Relaxed structures: CaPS3

In CaPS3, every P atom was replaced by N, As or Sb. Each began in the structure of CaPS3, and the atoms and the lattice relaxed within its symmetry.

CaPS3 (R-3), relaxed in r2SCAN+D3(BJ) (VASP):
{"group": "R-3", "cell": {"a": 6.488, "c": 19.258}, "sites": [["Ca", "6c", 0, 0, 0.184], ["P", "6c", 0, 0, 0.4428], ["S", "18f", 0.0135, 0.6217, 0.2531]]}

CaPS3 (R-3), relaxed in rev-vdW-DF2 (VASP):
{"group": "R-3", "cell": {"a": 6.486, "c": 19.258}, "sites": [["Ca", "6c", 0, 0, 0.1844], ["P", "6c", 0, 0, 0.4423], ["S", "18f", 0.0094, 0.3895, 0.2537]]}

CaNS3 (R-3), unstable to distortion according to a learned potential, relaxed in r2SCAN+D3(BJ) (VASP):
{"group": "R-3", "cell": {"a": 6.019, "c": 18.485}, "sites": [["Ca", "6c", 0, 0, 0.2156], ["N", "6c", 0, 0, 0.4287], ["S", "18f", 0.0146, 0.4574, 0.2494]]}

CaNS3 (R-3), unstable to distortion according to a learned potential, relaxed in rev-vdW-DF2 (VASP):
{"group": "R-3", "cell": {"a": 6.019, "c": 18.426}, "sites": [["Ca", "6c", 0, 0, 0.2146], ["N", "6c", 0, 0, 0.4292], ["S", "18f", 0.0124, 0.4545, 0.2499]]}

CaAsS3 (R-3), relaxed in r2SCAN+D3(BJ) (VASP):
{"group": "R-3", "cell": {"a": 6.595, "c": 19.678}, "sites": [["As", "6c", 0, 0, 0.4386], ["Ca", "6c", 0, 0, 0.1736], ["S", "18f", 0.0073, 0.647, 0.2555]]}

CaAsS3 (R-3), relaxed in rev-vdW-DF2 (VASP):
{"group": "R-3", "cell": {"a": 6.598, "c": 19.628}, "sites": [["As", "6c", 0, 0, 0.4376], ["Ca", "6c", 0, 0, 0.1753], ["S", "18f", 0.0002, 0.6419, 0.7434]]}

CaSbS3 (R-3), relaxed in rev-vdW-DF2 (VASP):
{"group": "R-3", "cell": {"a": 6.758, "c": 19.958}, "sites": [["Ca", "6c", 0, 0, 0.1641], ["S", "18f", 0.0064, 0.3486, 0.4085], ["Sb", "6c", 0, 0, 0.4305]]}

CaAsS3 (R-3), held on the lattice of CaPS3, relaxed in r2SCAN+D3(BJ) (VASP):
{"group": "R-3", "cell": {"a": 6.488, "c": 19.262}, "sites": [["As", "6c", 0, 0, 0.4372], ["Ca", "6c", 0, 0, 0.1753], ["S", "18f", 0.0012, 0.642, 0.2579]]}

CaAsS3 (R-3), held on the lattice of CaPS3, relaxed in rev-vdW-DF2 (VASP):
{"group": "R-3", "cell": {"a": 6.486, "c": 19.259}, "sites": [["As", "6c", 0, 0, 0.4364], ["Ca", "6c", 0, 0, 0.1765], ["S", "18f", 0.0059, 0.644, 0.7411]]}
